Relaxed structures: W2Mo2Se3Te5

Shear strain was applied to W2Mo2Se3Te5 between [100] and [010]. The strain is the decrease of the right angle between them, in hundredths of a radian. Indices refer to the conventional cell of the ordered crystal (Pm). Only the atoms relaxed in the strained cells.

W2Mo2Se3Te5 (Pm), +1.12% shear strain between [100] and [010], relaxed in PBE+D3(BJ) (VASP):
12
Lattice="6.1965 0.0347 -0.0025 0.0189 3.3749 0 -1.4404 -0.008 13.2075" pbc="T T T"
W 4.964 1.716 0.017
Mo 1.026 0.006 0.226
Se 3.477 0.028 1.375
Se 0.381 1.698 1.978
Te 2.981 1.714 4.425
Te -0.194 0.005 5.039
Mo 3.599 0.021 6.435
W 1.368 1.692 6.621
Te 5.154 1.709 8.049
Te 2.006 3.373 8.626
Se 4.202 3.39 11.472
Te 1.108 1.691 11.76

W2Mo2Se3Te5 (Pm), +2.25% shear strain between [100] and [010], relaxed in PBE+D3(BJ) (VASP):
12
Lattice="6.1965 0.0697 -0.0025 0.038 3.3749 0 -1.4404 -0.0161 13.2075" pbc="T T T"
W 4.973 1.744 0.016
Mo 1.064 3.386 0.225
Se 3.477 0.056 1.374
Se 0.39 1.708 1.978
Te 2.99 1.741 4.425
Te -0.194 0.011 5.039
Mo 3.599 0.043 6.435
W 1.377 1.696 6.621
Te 5.164 1.731 8.05
Te 2.026 3.372 8.626
Se 4.221 3.405 11.472
Te 1.117 1.694 11.76

W2Mo2Se3Te5 (Pm), +3.38% shear strain between [100] and [010], relaxed in PBE+D3(BJ) (VASP):
12
Lattice="6.1965 0.1047 -0.0025 0.057 3.3749 0 -1.4404 -0.0243 13.2075" pbc="T T T"
W 4.983 1.773 0.015
Mo 1.082 3.391 0.225
Se 3.477 0.084 1.374
Se 0.398 1.719 1.977
Te 2.999 1.767 4.426
Te -0.193 0.017 5.039
Mo 3.601 0.064 6.436
W 1.386 1.7 6.622
Te 5.174 1.752 8.051
Te 2.046 3.37 8.626
Se 4.24 3.421 11.471
Te 1.127 1.698 11.759
